Relaxed structures: K3ErV2O8

In K3ErV2O8, every K atom was replaced by Rb, Cs or Tl. Each began in the structure of K3ErV2O8, and the atoms and the lattice relaxed within its symmetry.

K3ErV2O8 (P-3m1), spin-polarized, relaxed in PBEsol (our DFT code):
{"group": "P-3m1", "cell": {"a": 5.877, "c": 7.501}, "sites": [["Er", "1b", 0, 0, 0.5], ["K", "1a", 0, 0, 0], ["K", "2d", "1/3", "2/3", 0.3169], ["O", "2d", "1/3", "2/3", 0.9791], ["O", "6i", 0.1738, 0.3476, 0.6781], ["V", "2d", "1/3", "2/3", 0.7596]]}

K3ErV2O8 (P-3m1), spin-polarized, relaxed in r2SCAN (VASP):
{"group": "P-3m1", "cell": {"a": 5.9, "c": 7.521}, "sites": [["Er", "1b", 0, 0, 0.5], ["K", "1a", 0, 0, 0], ["K", "2d", "1/3", "2/3", 0.3191], ["O", "2d", "1/3", "2/3", 0.9805], ["O", "6i", 0.1743, 0.3486, 0.6784], ["V", "2d", "1/3", "2/3", 0.7608]]}

Rb3ErV2O8 (P-3m1), spin-polarized, not the ground state, relaxed in PBEsol (our DFT code):
{"group": "P-3m1", "cell": {"a": 5.951, "c": 7.794}, "sites": [["Er", "1b", 0, 0, 0.5], ["O", "2d", "1/3", "2/3", 0.9558], ["O", "6i", 0.1747, 0.3494, 0.6689], ["Rb", "1a", 0, 0, 0], ["Rb", "2d", "1/3", "2/3", 0.3029], ["V", "2d", "1/3", "2/3", 0.7442]]}

Rb3ErV2O8 (P-3m1), spin-polarized, not the ground state, relaxed in r2SCAN (VASP):
{"group": "P-3m1", "cell": {"a": 5.983, "c": 7.854}, "sites": [["Er", "1b", 0, 0, 0.5], ["O", "2d", "1/3", "2/3", 0.9539], ["O", "6i", 0.1752, 0.3504, 0.668], ["Rb", "1a", 0, 0, 0], ["Rb", "2d", "1/3", "2/3", 0.3009], ["V", "2d", "1/3", "2/3", 0.743]]}

Cs3ErV2O8 (P-3m1), spin-polarized, relaxed in r2SCAN (VASP):
{"group": "P-3m1", "cell": {"a": 6.082, "c": 8.336}, "sites": [["Cs", "1a", 0, 0, 0], ["Cs", "2d", "1/3", "2/3", 0.2685], ["Er", "1b", 0, 0, 0.5], ["O", "2d", "1/3", "2/3", 0.9183], ["O", "6i", 0.1766, 0.3531, 0.6525], ["V", "2d", "1/3", "2/3", 0.7182]]}

Tl3ErV2O8 (P-3m1), spin-polarized, unstable to distortion according to a learned potential, relaxed in r2SCAN (VASP):
{"group": "P-3m1", "cell": {"a": 5.959, "c": 7.68}, "sites": [["Er", "1b", 0, 0, 0.5], ["O", "2d", "1/3", "2/3", 0.967], ["O", "6i", 0.174, 0.3479, 0.6767], ["Tl", "1a", 0, 0, 0], ["Tl", "2d", "1/3", "2/3", 0.2932], ["V", "2d", "1/3", "2/3", 0.7501]]}

Rb3ErV2O8 (P-3m1), held on the lattice of K3ErV2O8, spin-polarized, relaxed in PBEsol (our DFT code):
{"group": "P-3m1", "cell": {"a": 5.877, "c": 7.501}, "sites": [["Er", "1b", 0, 0, 0.5], ["O", "2d", "1/3", "2/3", 0.9752], ["O", "6i", 0.1738, 0.3476, 0.6762], ["Rb", "1a", 0, 0, 0], ["Rb", "2d", "1/3", "2/3", 0.3202], ["V", "2d", "1/3", "2/3", 0.7564]]}

Rb3ErV2O8 (P-3m1), held on the lattice of K3ErV2O8, spin-polarized, relaxed in r2SCAN (VASP):
{"group": "P-3m1", "cell": {"a": 5.9, "c": 7.521}, "sites": [["Er", "1b", 0, 0, 0.5], ["O", "2d", "1/3", "2/3", 0.9757], ["O", "6i", 0.1743, 0.3485, 0.6762], ["Rb", "1a", 0, 0, 0], ["Rb", "2d", "1/3", "2/3", 0.3209], ["V", "2d", "1/3", "2/3", 0.7568]]}
